Relaxed structures: HfSeTe

Sheets with different numbers of (0001) layers were taken from layered HfSeTe, stacked as in the bulk. Each sheet stands free in vacuum, and its atoms and in-plane lattice relaxed.

A sheet of HfSeTe (P3m1), 4 layers, relaxed in PBE+D3(BJ) (VASP):
12
Lattice="3.8004 0 0 -1.9002 3.2912 0 0 0 35.5036" pbc="T T F"
Se 0 0 6.491
Hf 1.9 1.097 7.997
Te 0 2.194 9.866
Te 0 0 12.965
Hf 1.9 1.097 14.833
Se 0 2.194 16.335
Se 0 0 19.256
Hf 1.9 1.097 20.756
Te 0 2.194 22.625
Se 0 0 25.641
Hf 1.9 1.097 27.141
Te 0 2.194 29.018
